Tetragonal CoNiTa4 from first principles

This crystal was modelled from NiSi2 (Fm-3m) by replacing Si by Pt, then replacing Pt by Ta, then making a 2 + 2 superlattice of Ni and Co (001) planes.

We optimised the atoms and lattice with plane-wave PBEsol in VASP, keeping the symmetry. For comparison we relaxed it with the machine-learned potential SevenNet-0.

Computing times, on virtual CPUs of a shared server
Method | k-points | One run
PBEsol (VASP) | 8×8×3 | 2.6 min on 4 CPUs
SevenNet-0 | n/a | under 1 s on 1 CPU
One run is the wall time to compute the 12-atom cell from scratch, at fixed geometry with those k-points, plus any analysis of its bands, orbitals and charges, which differs between methods.

A machine-learned potential finds that this structure, once disturbed, distorts and gains at least 41 meV per atom. The density of states is a broadened average over interpolated bands, and can be 20% or more from the value at the Fermi level itself. The properties listed below are for a state with no moment on Co or Ni.

The crystal is tetragonal (P4/nmm). Its primitive cell in POSCAR format:
CoNiTa4
1.0
0 -4.1597 0
-4.1597 0 0
0 0 -11.7065
Ta Co Ni
8 2 2
Direct
0.5 0 0.875
0.5 0 0.375
0 0.5 0.1245
0 0.5 0.6255
0 0.5 0.875
0 0.5 0.375
0.5 0 0.1245
0.5 0 0.6255
0 0 0.9975
0.5 0.5 0.7525
0 0 0.5019
0.5 0.5 0.2481

At 0 K, SevenNet-0 finds it unstable, with imaginary vibration at the zone centre (down to 30i cm⁻¹). In PBEsol it is unstable against its elements.

Property | Method and value
Formation energy (eV/atom) | PBEsol gives 0.314, SevenNet-0 gives 0.145
Volume per atom (Å³) | PBEsol gives 16.88, SevenNet-0 gives 17.26
Density of states within 0.4 eV of E_F (states/eV per atom) | PBEsol gives 1.24

It has no band gap in PBEsol, and the states at the Fermi level are mainly Ta d and Co d.